KCs2F3 (I4/mmm)

This crystal was derived from KLi2F3 (I4/mmm) by replacing Li by Cs.

The geometry is from HSE06 (VASP, 520 eV cutoff) under symmetry constraints. Single-point runs followed with rSCAN (Quantum ESPRESSO). Values from r2SCAN (VASP) follow a separate relaxation.

Computing times, on virtual CPUs of a shared Intel Xeon server
Method | k-points | One run
HSE06 (VASP) | 4×4×4 | not given
r2SCAN (VASP) | 6×6×6 | not given
rSCAN (Quantum ESPRESSO) | 6×6×6 | 4.7 min on 8 CPUs
MS1 (VASP) | 6×6×6 | not given
DD-r2SCANH (VASP) | 3×3×3 | not given
HSE06+BSE (VASP) | 5×5×5 | not given
One run is the wall time to compute the 6-atom cell from scratch, at fixed geometry with those k-points, plus any analysis of its bands, orbitals and charges, which differs between methods. One run of DD-r2SCANH (VASP) leaves out the run for its permittivity. Semilocal runs correct the energies, forces and stresses of HSE06 (VASP) for a coarse k-mesh, and a single run's time leaves them out. The time of a method with +BSE in its name includes its semilocal bands and screening, but not the run whose gap it borrows.

The cell's proportions changed by 59% as it relaxed. A machine-learned potential finds that this structure, once disturbed, distorts and gains at least 204 meV per atom. The HSE06 k-mesh is coarse, which can put its gap about 0.05 eV off.

Property | HSE06 | r2SCAN | rSCAN
Band gap (eV) | 4.52 | 3.46 | 3.57
Formation energy (eV/atom) | −2.435 | −2.556 | n/a
Volume per atom (Å³) | 33.08 | 31.29 | n/a
Harmonic-mean electron mass (m_e) | n/a | 0.669 | n/a

In HSE06 the gap is indirect. The hybrid DD-r2SCANH in the program VASP disagrees on the band gap, giving 7.89 eV. LDA in the program GPAW disagrees on the volume per atom, giving 26.65 Å³. The machine-learned potential SevenNet-l3i5 has no result, as it relaxes the crystal to another structure. Excitons were added by the Bethe-Salpeter equation (HSE06+BSE, in VASP), on PBEsol bands moved rigidly to the gap of HSE06. In tests, such excitons' binding energies lay up to 35% above those of published calculations. The ions are held still. In a polar crystal their screening weakens the real binding, at times severalfold if it is well under 1 eV. The equation's k-mesh and limited bands can put its refractive index 5% off, or 10% near the absorption edge. HSE06's gap is often 1 to 3 eV too narrow in a wide-gap crystal, and about 1 eV in a thin film, which puts the excitons too low by as much, and an index up to 15% too high. In HSE06+BSE, the lowest direct exciton's binding energy is 1.08 eV, the lowest bright exciton's energy is 3.54 eV and the mean refractive index at 589 nm is 1.53. The binding energy counts from the smallest direct gap, and that exciton is bright.

At 0 K, PBEsol in the program VASP finds it unstable, with imaginary vibration at the zone centre (down to 125i cm⁻¹).

data_KCs2F3
_symmetry_space_group_name_H-M 'I4/mmm'
_symmetry_Int_Tables_number 139
_cell_length_a 4.655
_cell_length_b 4.655
_cell_length_c 18.319
_cell_angle_alpha 90
_cell_angle_beta 90
_cell_angle_gamma 90
loop_
_atom_site_label
_atom_site_fract_x
_atom_site_fract_y
_atom_site_fract_z
Cs1 0 0 0.3283
F1 0 0 0.5
F2 0 0.5 0.25
K1 0 0 0

Cs has 5 F at 2.73 to 3.15 Å; K has 4 F at 3.29 Å.